Relaxed structures: CrWN2

A uniaxial stress strained CrWN2 along [010]. Positive strain is tensile. Indices refer to the conventional cell of the ordered crystal (Pmm2). On the hexagonal axes of the simpler crystal in which Cr and W aren't told apart, [010] is of the type <11-20>. The atoms and the rest of the lattice relaxed, so that the only stress is the imposed one.

CrWN2 (Pmm2), relaxed in PBE (SIESTA):
{"group": "Pmm2", "cell": {"a": 2.769, "b": 2.803, "c": 4.824}, "sites": [["Cr", "1c", 0.5, 0, 0.0089], ["N", "1a", 0, 0, 0.6727], ["N", "1b", 0, 0.5, 0.1585], ["W", "1d", 0.5, 0.5, 0.4932]]}

CrWN2 (Pmm2), -2% uniaxial strain along [010], relaxed in PBEsol (VASP):
{"group": "Pmm2", "cell": {"a": 2.718, "b": 2.75, "c": 4.788}, "sites": [["Cr", "1b", 0, 0.5, 0.9914], ["N", "1a", 0, 0, 0.3256], ["N", "1c", 0.5, 0, 0.8424], ["W", "1d", 0.5, 0.5, 0.5072]]}

CrWN2 (Pmm2), -2% uniaxial strain along [010], relaxed in r2SCAN (VASP):
{"group": "Pmm2", "cell": {"a": 2.727, "b": 2.762, "c": 4.815}, "sites": [["Cr", "1b", 0, 0.5, 0.9897], ["N", "1a", 0, 0, 0.3275], ["N", "1c", 0.5, 0, 0.8415], ["W", "1d", 0.5, 0.5, 0.508]]}

CrWN2 (Pmm2), -2% uniaxial strain along [010], relaxed in PBE (SIESTA):
{"group": "Pmm2", "cell": {"a": 2.747, "b": 2.779, "c": 4.845}, "sites": [["Cr", "1b", 0, 0.5, 0.9905], ["N", "1a", 0, 0, 0.3268], ["N", "1c", 0.5, 0, 0.8417], ["W", "1d", 0.5, 0.5, 0.5077]]}

CrWN2 (Pmm2), -1% uniaxial strain along [010], relaxed in PBEsol (VASP):
{"group": "Pmm2", "cell": {"a": 2.745, "b": 2.746, "c": 4.777}, "sites": [["Cr", "1c", 0.5, 0, 0.0085], ["N", "1a", 0, 0, 0.674], ["N", "1b", 0, 0.5, 0.1577], ["W", "1d", 0.5, 0.5, 0.4932]]}

CrWN2 (Pmm2), -1% uniaxial strain along [010], relaxed in r2SCAN (VASP):
{"group": "Pmm2", "cell": {"a": 2.754, "b": 2.757, "c": 4.805}, "sites": [["Cr", "1b", 0, 0.5, 0.9899], ["N", "1a", 0, 0, 0.3278], ["N", "1c", 0.5, 0, 0.8414], ["W", "1d", 0.5, 0.5, 0.5075]]}

CrWN2 (Pmm2), -1% uniaxial strain along [010], relaxed in PBE (SIESTA):
{"group": "Pmm2", "cell": {"a": 2.774, "b": 2.775, "c": 4.834}, "sites": [["Cr", "1c", 0.5, 0, 0.0093], ["N", "1a", 0, 0, 0.6729], ["N", "1b", 0, 0.5, 0.1584], ["W", "1d", 0.5, 0.5, 0.4927]]}

CrWN2 (Pmm2), +1% uniaxial strain along [010], relaxed in PBEsol (VASP):
{"group": "Pmm2", "cell": {"a": 2.735, "b": 2.801, "c": 4.757}, "sites": [["Cr", "1c", 0.5, 0, 0.008], ["N", "1a", 0, 0, 0.6733], ["N", "1b", 0, 0.5, 0.1578], ["W", "1d", 0.5, 0.5, 0.4942]]}

CrWN2 (Pmm2), +1% uniaxial strain along [010], relaxed in r2SCAN (VASP):
{"group": "Pmm2", "cell": {"a": 2.746, "b": 2.81, "c": 4.784}, "sites": [["Cr", "1c", 0.5, 0, 0.0095], ["N", "1a", 0, 0, 0.6717], ["N", "1b", 0, 0.5, 0.1588], ["W", "1d", 0.5, 0.5, 0.4934]]}

CrWN2 (Pmm2), +1% uniaxial strain along [010], relaxed in PBE (SIESTA):
{"group": "Pmm2", "cell": {"a": 2.764, "b": 2.831, "c": 4.813}, "sites": [["Cr", "1c", 0.5, 0, 0.0087], ["N", "1a", 0, 0, 0.6724], ["N", "1b", 0, 0.5, 0.1586], ["W", "1d", 0.5, 0.5, 0.4937]]}

CrWN2 (Pmm2), +2% uniaxial strain along [010], relaxed in PBEsol (VASP):
{"group": "Pmm2", "cell": {"a": 2.73, "b": 2.829, "c": 4.747}, "sites": [["Cr", "1c", 0.5, 0, 0.0077], ["N", "1a", 0, 0, 0.673], ["N", "1b", 0, 0.5, 0.1579], ["W", "1d", 0.5, 0.5, 0.4947]]}

CrWN2 (Pmm2), +2% uniaxial strain along [010], relaxed in r2SCAN (VASP):
{"group": "Pmm2", "cell": {"a": 2.74, "b": 2.838, "c": 4.774}, "sites": [["Cr", "1c", 0.5, 0, 0.0091], ["N", "1a", 0, 0, 0.6714], ["N", "1b", 0, 0.5, 0.1589], ["W", "1d", 0.5, 0.5, 0.4939]]}

CrWN2 (Pmm2), +2% uniaxial strain along [010], relaxed in PBE (SIESTA):
{"group": "Pmm2", "cell": {"a": 2.759, "b": 2.859, "c": 4.802}, "sites": [["Cr", "1c", 0.5, 0, 0.0084], ["N", "1a", 0, 0, 0.6721], ["N", "1b", 0, 0.5, 0.1586], ["W", "1d", 0.5, 0.5, 0.4942]]}

CrWN2 (Pmm2), +2% uniaxial strain along [010], other dimensions held, relaxed in PBEsol (VASP):
{"group": "Pmm2", "cell": {"a": 2.74, "b": 2.829, "c": 4.767}, "sites": [["Cr", "1c", 0.5, 0, 0.008], ["N", "1a", 0, 0, 0.6725], ["N", "1b", 0, 0.5, 0.1584], ["W", "1d", 0.5, 0.5, 0.4944]]}

CrWN2 (Pmm2), +2% uniaxial strain along [010], other dimensions held, relaxed in r2SCAN (VASP):
{"group": "Pmm2", "cell": {"a": 2.751, "b": 2.838, "c": 4.796}, "sites": [["Cr", "1c", 0.5, 0, 0.0096], ["N", "1a", 0, 0, 0.6709], ["N", "1b", 0, 0.5, 0.1593], ["W", "1d", 0.5, 0.5, 0.4935]]}

CrWN2 (Pmm2), +2% uniaxial strain along [010], other dimensions held, relaxed in PBE (SIESTA):
{"group": "Pmm2", "cell": {"a": 2.769, "b": 2.859, "c": 4.823}, "sites": [["Cr", "1c", 0.5, 0, 0.0088], ["N", "1a", 0, 0, 0.6716], ["N", "1b", 0, 0.5, 0.1591], ["W", "1d", 0.5, 0.5, 0.4938]]}
